Relaxed structures: BaSiO3

In BaSiO3, a fraction x of the Si atoms was replaced by Ge. Every composition used one cell of 20 atoms with 4 of these sites, and the atoms and the lattice relaxed.

Ba4Si3GeO12 (P1), relaxed in r2SCAN:
20
Lattice="4.6007 -0.0044 0.0076 -0.0054 5.6492 0.0096 0.0211 0.0216 12.5645" pbc="T T T"
O 1.452 4.003 0.678
Si 3.095 3.944 0.987
O 3.431 2.416 1.325
Ba 1.07 1.078 1.819
O 3.426 5.037 2.109
O 1.206 2.195 4.21
Ba 3.568 3.859 4.451
O 1.204 5.227 5.059
Si 1.511 1.122 5.356
O 3.129 1.222 5.746
O 0.828 1.549 6.818
Si 3.808 1.683 7.194
O 3.52 3.241 7.45
Ba 1.271 4.572 7.971
O 3.492 0.657 8.383
O 1.151 3.486 10.354
Ba 3.363 1.818 10.746
O 1.112 0.607 11.472
Ge 0.84 4.564 11.657
O 3.687 4.383 12.033

Ba4Si3GeO12 (P1), relaxed in HSE06:
20
Lattice="4.5927 -0.0045 0.0062 -0.0055 5.6609 0.0108 0.0171 0.0243 12.6483" pbc="T T T"
O 1.474 4.025 0.671
Si 3.111 3.932 0.989
O 3.423 2.395 1.298
Ba 1.067 1.073 1.823
O 3.448 4.998 2.133
O 1.173 2.153 4.228
Ba 3.56 3.86 4.491
O 1.201 5.218 5.132
Si 1.484 1.111 5.398
O 3.095 1.246 5.794
O 0.798 1.549 6.853
Si 3.778 1.712 7.237
O 3.513 3.275 7.472
Ba 1.269 4.598 8.027
O 3.455 0.71 8.442
O 1.17 3.532 10.422
Ba 3.353 1.833 10.82
O 1.11 0.619 11.559
Ge 0.856 4.587 11.739
O 3.705 4.383 12.126

Ba2SiGeO6 (P21), relaxed in r2SCAN:
{"group": "P2_1", "cell": {"a": 4.608, "b": 12.658, "c": 5.687, "beta": 90.24}, "sites": [["Ba", "2a", 0.0205, 0.3642, 0.8018], ["Ba", "2a", 0.4742, 0.151, 0.3241], ["Ge", "2a", 0.0734, 0.5739, 0.1933], ["O", "2a", 0.0071, 0.6746, 0.3881], ["O", "2a", 0.0146, 0.5903, 0.8961], ["O", "2a", 0.0652, 0.948, 0.7162], ["O", "2a", 0.4534, 0.5434, 0.2233], ["O", "2a", 0.4925, 0.8966, 0.4353], ["O", "2a", 0.4946, 0.8343, 0.8952], ["Si", "2a", 0.4217, 0.9237, 0.7042]]}

Ba2SiGeO6 (P21), relaxed in HSE06:
{"group": "P2_1", "cell": {"a": 4.595, "b": 12.739, "c": 5.706, "beta": 90.3}, "sites": [["Ba", "2a", 0.0198, 0.3649, 0.7998], ["Ba", "2a", 0.4739, 0.1536, 0.3275], ["Ge", "2a", 0.0684, 0.5736, 0.1908], ["O", "2a", 0.0011, 0.6749, 0.3812], ["O", "2a", 0.0141, 0.5892, 0.8941], ["O", "2a", 0.0707, 0.9489, 0.7193], ["O", "2a", 0.4469, 0.5425, 0.2284], ["O", "2a", 0.4928, 0.8941, 0.4373], ["O", "2a", 0.4999, 0.3348, 0.1055], ["Si", "2a", 0.4265, 0.9234, 0.7042]]}

Ba4SiGe3O12 (P1), relaxed in r2SCAN:
20
Lattice="4.6197 -0.0032 -0.0053 -0.0039 5.7032 0.0054 -0.0147 0.0123 12.7747" pbc="T T T"
O 1.343 4.085 0.657
Ge 3.122 3.956 0.968
O 3.41 2.265 1.125
Ba 1.045 1.059 1.763
O 3.449 5.045 2.26
O 1.185 2.208 4.159
Ba 3.586 3.892 4.621
O 1.221 5.133 5.296
Ge 1.493 1.126 5.459
O 3.246 1.284 5.846
O 0.849 1.66 7.045
Si 3.826 1.739 7.352
O 3.501 3.289 7.614
Ba 1.26 4.631 8.159
O 3.489 0.679 8.505
O 1.116 3.504 10.528
Ba 3.343 1.831 10.892
O 1.093 0.604 11.596
Ge 0.795 4.622 11.793
O 3.637 4.511 12.111

Ba4SiGe3O12 (P1), relaxed in HSE06:
20
Lattice="4.6112 -0.004 -0.004 -0.0049 5.724 0.0066 -0.0109 0.0148 12.8494" pbc="T T T"
O 1.369 4.12 0.648
Ge 3.137 3.957 0.975
O 3.403 2.265 1.131
Ba 1.039 1.057 1.776
O 3.471 5.026 2.278
O 1.155 2.176 4.183
Ba 3.583 3.896 4.647
O 1.218 5.143 5.344
Ge 1.47 1.116 5.497
O 3.212 1.305 5.892
O 0.823 1.648 7.077
Si 3.799 1.761 7.393
O 3.499 3.318 7.636
Ba 1.264 4.651 8.202
O 3.451 0.726 8.562
O 1.146 3.559 10.585
Ba 3.337 1.846 10.959
O 1.096 0.618 11.676
Ge 0.818 4.654 11.865
O 3.663 4.505 12.197
